Relaxed structures: Bi2RuFeO6

In Bi2RuFeO6, every Ru atom was replaced by Al, Sc or Ti. Each began in the structure of Bi2RuFeO6, and the atoms and the lattice relaxed within its symmetry.

Bi2AlFeO6 (Amm2), spin-polarized, unstable to distortion according to a learned potential, relaxed in PBE (VASP):
{"group": "Amm2", "cell": {"a": 7.042, "b": 5.99, "c": 6.862}, "sites": [["Al", "2a", 0, 0, 0.0048], ["Bi", "4c", 0.2474, 0, 0.432], ["Fe", "2b", 0.5, 0, 0.0076], ["O", "4c", 0.2372, 0, 0.114], ["O", "4d", 0, 0.2471, 0.3682], ["O", "4e", 0.5, 0.2431, 0.3523]]}

Bi2AlFeO6 (Cm), held on the lattice of Bi2RuFeO6, spin-polarized, relaxed in PBE (VASP):
{"group": "Cm", "cell": {"a": 5.772, "b": 5.629, "c": 8.349, "beta": 92.54}, "sites": [["Al", "2a", 0.0517, 0, 0.4702], ["Bi", "2a", 0.4588, 0, 0.7692], ["Bi", "2a", 0.4896, 0, 0.2757], ["Fe", "2a", 0.0387, 0, 0.9987], ["O", "2a", 0.0927, 0, 0.2279], ["O", "2a", 0.0971, 0, 0.6889], ["O", "4b", 0.3222, 0.2396, 0.9537], ["O", "4b", 0.3362, 0.2463, 0.4446]]}
